Relaxed structures: Mo3Ge

The amount of W in Mo3Ge was varied, by putting it in place of one Mo atom in cells of 32, 16 and 8 atoms. In each cell the atoms and the lattice relaxed.

Mo3Ge (Pm-3n), relaxed in r2SCAN+D3(BJ) (our DFT code):
{"group": "Pm-3n", "cell": {"a": 4.912}, "sites": [["Ge", "2a", 0, 0, 0], ["Mo", "6c", 0, 0.5, 0.25]]}

Mo3Ge (Pm-3n), relaxed in HISS (our DFT code):
{"group": "Pm-3n", "cell": {"a": 4.892}, "sites": [["Ge", "2a", 0, 0, 0], ["Mo", "6c", 0, 0.5, 0.25]]}

W substituting for Mo in Mo3Ge (Pm-3n), 4.17% W, relaxed in r2SCAN (our DFT code):
{"group": "I-4m2", "cell": {"a": 9.866, "c": 9.882}, "sites": [["Ge", "8i", 0, 0.2497, 0.3752], ["Ge", "8i", 0, 0.2499, 0.8755], ["Mo", "2a", 0, 0, 0], ["Mo", "2b", 0, 0, 0.5], ["Mo", "2c", 0, 0.5, 0.25], ["Mo", "4e", 0, 0, 0.25], ["Mo", "4f", 0, 0.5, 0.0011], ["Mo", "16j", 0.125, 0.2504, 0.6253], ["Mo", "16j", 0.125, 0.25, 0.1252], ["W", "2d", 0, 0.5, 0.75]]}

W substituting for Mo in Mo3Ge (Pm-3n), 4.17% W, relaxed in PBEsol (GPAW):
{"group": "I-4m2", "cell": {"a": 9.813, "c": 9.83}, "sites": [["Ge", "8i", 0, 0.2496, 0.8756], ["Ge", "8i", 0, 0.2497, 0.3752], ["Mo", "2a", 0, 0, 0], ["Mo", "2b", 0, 0, 0.5], ["Mo", "2c", 0, 0.5, 0.25], ["Mo", "4e", 0, 0, 0.2501], ["Mo", "4f", 0, 0.5, 0.0012], ["Mo", "16j", 0.125, 0.2504, 0.6253], ["Mo", "16j", 0.125, 0.2501, 0.1252], ["W", "2d", 0, 0.5, 0.75]]}

W substituting for Mo in Mo3Ge (Pm-3n), 4.17% W, relaxed in r2SCAN+D3(BJ) (our DFT code):
{"group": "I-4m2", "cell": {"a": 9.821, "c": 9.837}, "sites": [["Ge", "8i", 0, 0.2497, 0.3752], ["Ge", "8i", 0, 0.2499, 0.8755], ["Mo", "2a", 0, 0, 0], ["Mo", "2b", 0, 0, 0.5], ["Mo", "2c", 0, 0.5, 0.25], ["Mo", "4e", 0, 0, 0.25], ["Mo", "4f", 0, 0.5, 0.0011], ["Mo", "16j", 0.125, 0.2504, 0.6253], ["Mo", "16j", 0.125, 0.25, 0.1252], ["W", "2d", 0, 0.5, 0.75]]}

W substituting for Mo in Mo3Ge (Pm-3n), 4.17% W, relaxed in HISS (our DFT code):
{"group": "I-4m2", "cell": {"a": 9.783, "c": 9.799}, "sites": [["Ge", "8i", 0, 0.2497, 0.3753], ["Ge", "8i", 0, 0.2497, 0.8757], ["Mo", "2a", 0, 0, 0], ["Mo", "2b", 0, 0, 0.5], ["Mo", "2c", 0, 0.5, 0.25], ["Mo", "4e", 0, 0, 0.25], ["Mo", "4f", 0, 0.5, 0.0013], ["Mo", "16j", 0.125, 0.2503, 0.6254], ["Mo", "16j", 0.125, 0.2501, 0.1253], ["W", "2d", 0, 0.5, 0.75]]}

W substituting for Mo in Mo3Ge (Pm-3n), 4.17% W, relaxed in HSE06 (our DFT code):
{"group": "I-4m2", "cell": {"a": 9.818, "c": 9.835}, "sites": [["Ge", "8i", 0, 0.2497, 0.3753], ["Ge", "8i", 0, 0.2497, 0.8757], ["Mo", "2a", 0, 0, 0], ["Mo", "2b", 0, 0, 0.5], ["Mo", "2c", 0, 0.5, 0.25], ["Mo", "4e", 0, 0, 0.2501], ["Mo", "4f", 0, 0.5, 0.0013], ["Mo", "16j", 0.125, 0.2504, 0.6254], ["Mo", "16j", 0.125, 0.2501, 0.1253], ["W", "2d", 0, 0.5, 0.75]]}

W substituting for Mo in Mo3Ge (Pm-3n), 8.33% W, relaxed in r2SCAN (our DFT code):
{"group": "I-42m", "cell": {"a": 6.974, "c": 9.891}, "sites": [["Ge", "8i", 0.25, 0.25, 0.1257], ["Mo", "2b", 0, 0, 0.5], ["Mo", "4e", 0, 0, 0.2509], ["Mo", "16j", 0.1246, 0.3744, 0.8755], ["W", "2a", 0, 0, 0]]}

W substituting for Mo in Mo3Ge (Pm-3n), 8.33% W, relaxed in PBEsol (GPAW):
{"group": "I-42m", "cell": {"a": 6.938, "c": 9.839}, "sites": [["Ge", "8i", 0.2498, 0.2498, 0.6258], ["Mo", "2b", 0, 0, 0.5], ["Mo", "4e", 0, 0, 0.251], ["Mo", "16j", 0.1246, 0.3745, 0.8755], ["W", "2a", 0, 0, 0]]}

W substituting for Mo in Mo3Ge (Pm-3n), 8.33% W, relaxed in r2SCAN+D3(BJ) (our DFT code):
{"group": "I-42m", "cell": {"a": 6.943, "c": 9.847}, "sites": [["Ge", "8i", 0.25, 0.25, 0.1257], ["Mo", "2b", 0, 0, 0.5], ["Mo", "4e", 0, 0, 0.251], ["Mo", "16j", 0.1246, 0.3745, 0.8755], ["W", "2a", 0, 0, 0]]}

W substituting for Mo in Mo3Ge (Pm-3n), 8.33% W, relaxed in HISS (our DFT code):
{"group": "I-42m", "cell": {"a": 6.915, "c": 9.808}, "sites": [["Ge", "8i", 0.2499, 0.2499, 0.626], ["Mo", "2b", 0, 0, 0.5], ["Mo", "4e", 0, 0, 0.2511], ["Mo", "16j", 0.1246, 0.3746, 0.8757], ["W", "2a", 0, 0, 0]]}

W substituting for Mo in Mo3Ge (Pm-3n), 8.33% W, relaxed in HSE06 (our DFT code):
{"group": "I-42m", "cell": {"a": 6.941, "c": 9.844}, "sites": [["Ge", "8i", 0.2499, 0.2499, 0.6259], ["Mo", "2b", 0, 0, 0.5], ["Mo", "4e", 0, 0, 0.2511], ["Mo", "16j", 0.1246, 0.3746, 0.8756], ["W", "2a", 0, 0, 0]]}

W substituting for Mo in Mo3Ge (Pm-3n), 16.7% W, relaxed in r2SCAN (our DFT code):
{"group": "P-4m2", "cell": {"a": 4.93, "c": 4.958}, "sites": [["Ge", "2g", 0, 0.5, 0.2526], ["Mo", "1d", 0, 0, 0.5], ["Mo", "4k", 0.25, 0.5, 0.7518], ["W", "1a", 0, 0, 0]]}

W substituting for Mo in Mo3Ge (Pm-3n), 16.7% W, relaxed in PBEsol (GPAW):
{"group": "P-4m2", "cell": {"a": 4.905, "c": 4.933}, "sites": [["Ge", "2g", 0, 0.5, 0.2529], ["Mo", "1d", 0, 0, 0.5], ["Mo", "4k", 0.25, 0.5, 0.7517], ["W", "1a", 0, 0, 0]]}

W substituting for Mo in Mo3Ge (Pm-3n), 16.7% W, relaxed in LDA (Quantum ESPRESSO):
{"group": "P-4m2", "cell": {"a": 4.873, "c": 4.903}, "sites": [["Ge", "2g", 0, 0.5, 0.2528], ["Mo", "1d", 0, 0, 0.5], ["Mo", "4k", 0.25, 0.5, 0.7515], ["W", "1a", 0, 0, 0]]}

W substituting for Mo in Mo3Ge (Pm-3n), 16.7% W, relaxed in r2SCAN+D3(BJ) (our DFT code):
{"group": "P-4m2", "cell": {"a": 4.908, "c": 4.936}, "sites": [["Ge", "2g", 0, 0.5, 0.2527], ["Mo", "1d", 0, 0, 0.5], ["Mo", "4k", 0.2499, 0.5, 0.7518], ["W", "1a", 0, 0, 0]]}

W substituting for Mo in Mo3Ge (Pm-3n), 16.7% W, relaxed in HISS (our DFT code):
{"group": "P-4m2", "cell": {"a": 4.889, "c": 4.919}, "sites": [["Ge", "2g", 0, 0.5, 0.2537], ["Mo", "1d", 0, 0, 0.5], ["Mo", "4k", 0.2501, 0.5, 0.7523], ["W", "1a", 0, 0, 0]]}

W substituting for Mo in Mo3Ge (Pm-3n), 16.7% W, relaxed in HSE06 (our DFT code):
{"group": "P-4m2", "cell": {"a": 4.907, "c": 4.937}, "sites": [["Ge", "2g", 0, 0.5, 0.2535], ["Mo", "1d", 0, 0, 0.5], ["Mo", "4k", 0.2501, 0.5, 0.7521], ["W", "1a", 0, 0, 0]]}
